Relaxed structures: MgCd5S2Te4

In MgCd5S2Te4, every Mg atom was replaced by Be, Zn or Hg. Each began in the structure of MgCd5S2Te4, and the atoms and the lattice relaxed within its symmetry.

MgCd5S2Te4 (P3m1), relaxed in PBEsol (VASP):
{"group": "P3m1", "cell": {"a": 4.429, "c": 21.664}, "sites": [["Cd", "1b", "1/3", "2/3", 0.6657], ["Cd", "1b", "1/3", "2/3", 0.9902], ["Cd", "1c", "2/3", "1/3", 0.1694], ["Cd", "1c", "2/3", "1/3", 0.4867], ["Cd", "1c", "2/3", "1/3", 0.8443], ["Mg", "1b", "1/3", "2/3", 0.3453], ["S", "1b", "1/3", "2/3", 0.4576], ["S", "1c", "2/3", "1/3", 0.9608], ["Te", "1b", "1/3", "2/3", 0.1202], ["Te", "1b", "1/3", "2/3", 0.7948], ["Te", "1c", "2/3", "1/3", 0.2983], ["Te", "1c", "2/3", "1/3", 0.6167]]}

MgCd5S2Te4 (P3m1), relaxed in LDA (GPAW):
{"group": "P3m1", "cell": {"a": 4.36, "c": 21.363}, "sites": [["Cd", "1b", "1/3", "2/3", 0.6661], ["Cd", "1b", "1/3", "2/3", 0.9901], ["Cd", "1c", "2/3", "1/3", 0.1689], ["Cd", "1c", "2/3", "1/3", 0.4875], ["Cd", "1c", "2/3", "1/3", 0.844], ["Mg", "1b", "1/3", "2/3", 0.3453], ["S", "1b", "1/3", "2/3", 0.4582], ["S", "1c", "2/3", "1/3", 0.9606], ["Te", "1b", "1/3", "2/3", 0.1198], ["Te", "1b", "1/3", "2/3", 0.7948], ["Te", "1c", "2/3", "1/3", 0.2976], ["Te", "1c", "2/3", "1/3", 0.6171]]}

BeCd5S2Te4 (P3m1), relaxed in LDA (GPAW):
{"group": "P3m1", "cell": {"a": 4.259, "c": 21.135}, "sites": [["Be", "1b", "1/3", "2/3", 0.3458], ["Cd", "1b", "1/3", "2/3", 0.6621], ["Cd", "1b", "1/3", "2/3", 0.9961], ["Cd", "1c", "2/3", "1/3", 0.1807], ["Cd", "1c", "2/3", "1/3", 0.4777], ["Cd", "1c", "2/3", "1/3", 0.8453], ["S", "1b", "1/3", "2/3", 0.4436], ["S", "1c", "2/3", "1/3", 0.9624], ["Te", "1b", "1/3", "2/3", 0.1265], ["Te", "1b", "1/3", "2/3", 0.7912], ["Te", "1c", "2/3", "1/3", 0.3105], ["Te", "1c", "2/3", "1/3", 0.6081]]}

BeCd5S2Te4 (P3m1), relaxed in HSE06 (VASP):
{"group": "P3m1", "cell": {"a": 4.365, "c": 21.645}, "sites": [["Be", "1b", "1/3", "2/3", 0.3473], ["Cd", "1b", "1/3", "2/3", 0.6614], ["Cd", "1b", "1/3", "2/3", 0.9963], ["Cd", "1c", "2/3", "1/3", 0.1811], ["Cd", "1c", "2/3", "1/3", 0.4769], ["Cd", "1c", "2/3", "1/3", 0.8451], ["S", "1b", "1/3", "2/3", 0.443], ["S", "1c", "2/3", "1/3", 0.9621], ["Te", "1b", "1/3", "2/3", 0.127], ["Te", "1b", "1/3", "2/3", 0.791], ["Te", "1c", "2/3", "1/3", 0.3113], ["Te", "1c", "2/3", "1/3", 0.6075]]}

ZnCd5S2Te4 (P3m1), relaxed in PBEsol (VASP):
{"group": "P3m1", "cell": {"a": 4.379, "c": 21.58}, "sites": [["Cd", "1b", "1/3", "2/3", 0.6643], ["Cd", "1b", "1/3", "2/3", 0.9928], ["Cd", "1c", "2/3", "1/3", 0.1746], ["Cd", "1c", "2/3", "1/3", 0.4826], ["Cd", "1c", "2/3", "1/3", 0.845], ["S", "1b", "1/3", "2/3", 0.4515], ["S", "1c", "2/3", "1/3", 0.9618], ["Te", "1b", "1/3", "2/3", 0.1231], ["Te", "1b", "1/3", "2/3", 0.7935], ["Te", "1c", "2/3", "1/3", 0.3042], ["Te", "1c", "2/3", "1/3", 0.6129], ["Zn", "1b", "1/3", "2/3", 0.3437]]}

ZnCd5S2Te4 (P3m1), relaxed in LDA (GPAW):
{"group": "P3m1", "cell": {"a": 4.31, "c": 21.261}, "sites": [["Cd", "1b", "1/3", "2/3", 0.6644], ["Cd", "1b", "1/3", "2/3", 0.993], ["Cd", "1c", "2/3", "1/3", 0.1746], ["Cd", "1c", "2/3", "1/3", 0.483], ["Cd", "1c", "2/3", "1/3", 0.8448], ["S", "1b", "1/3", "2/3", 0.4515], ["S", "1c", "2/3", "1/3", 0.9617], ["Te", "1b", "1/3", "2/3", 0.1231], ["Te", "1b", "1/3", "2/3", 0.7933], ["Te", "1c", "2/3", "1/3", 0.304], ["Te", "1c", "2/3", "1/3", 0.6131], ["Zn", "1b", "1/3", "2/3", 0.3434]]}

ZnCd5S2Te4 (P3m1), relaxed in HSE06 (VASP):
{"group": "P3m1", "cell": {"a": 4.426, "c": 21.804}, "sites": [["Cd", "1b", "1/3", "2/3", 0.6642], ["Cd", "1b", "1/3", "2/3", 0.9929], ["Cd", "1c", "2/3", "1/3", 0.1741], ["Cd", "1c", "2/3", "1/3", 0.483], ["Cd", "1c", "2/3", "1/3", 0.8447], ["S", "1b", "1/3", "2/3", 0.4517], ["S", "1c", "2/3", "1/3", 0.9614], ["Te", "1b", "1/3", "2/3", 0.1232], ["Te", "1b", "1/3", "2/3", 0.7936], ["Te", "1c", "2/3", "1/3", 0.3039], ["Te", "1c", "2/3", "1/3", 0.6133], ["Zn", "1b", "1/3", "2/3", 0.3439]]}

HgCd5S2Te4 (P3m1), relaxed in PBEsol (VASP):
{"group": "P3m1", "cell": {"a": 4.435, "c": 21.851}, "sites": [["Cd", "1b", "1/3", "2/3", 0.6677], ["Cd", "1b", "1/3", "2/3", 0.9884], ["Cd", "1c", "2/3", "1/3", 0.1662], ["Cd", "1c", "2/3", "1/3", 0.4899], ["Cd", "1c", "2/3", "1/3", 0.8445], ["Hg", "1b", "1/3", "2/3", 0.3446], ["S", "1b", "1/3", "2/3", 0.4611], ["S", "1c", "2/3", "1/3", 0.9602], ["Te", "1b", "1/3", "2/3", 0.1179], ["Te", "1b", "1/3", "2/3", 0.7957], ["Te", "1c", "2/3", "1/3", 0.2947], ["Te", "1c", "2/3", "1/3", 0.619]]}

HgCd5S2Te4 (P3m1), relaxed in LDA (GPAW):
{"group": "P3m1", "cell": {"a": 4.367, "c": 21.531}, "sites": [["Cd", "1b", "1/3", "2/3", 0.6679], ["Cd", "1b", "1/3", "2/3", 0.9885], ["Cd", "1c", "2/3", "1/3", 0.166], ["Cd", "1c", "2/3", "1/3", 0.4905], ["Cd", "1c", "2/3", "1/3", 0.8443], ["Hg", "1b", "1/3", "2/3", 0.3446], ["S", "1b", "1/3", "2/3", 0.4615], ["S", "1c", "2/3", "1/3", 0.96], ["Te", "1b", "1/3", "2/3", 0.1177], ["Te", "1b", "1/3", "2/3", 0.7957], ["Te", "1c", "2/3", "1/3", 0.2941], ["Te", "1c", "2/3", "1/3", 0.6194]]}

HgCd5S2Te4 (P3m1), relaxed in HSE06 (VASP):
{"group": "P3m1", "cell": {"a": 4.484, "c": 21.993}, "sites": [["Cd", "1b", "1/3", "2/3", 0.6669], ["Cd", "1b", "1/3", "2/3", 0.9899], ["Cd", "1c", "2/3", "1/3", 0.1668], ["Cd", "1c", "2/3", "1/3", 0.4896], ["Cd", "1c", "2/3", "1/3", 0.8439], ["Hg", "1b", "1/3", "2/3", 0.3433], ["S", "1b", "1/3", "2/3", 0.4605], ["S", "1c", "2/3", "1/3", 0.96], ["Te", "1b", "1/3", "2/3", 0.1189], ["Te", "1b", "1/3", "2/3", 0.7957], ["Te", "1c", "2/3", "1/3", 0.2956], ["Te", "1c", "2/3", "1/3", 0.619]]}
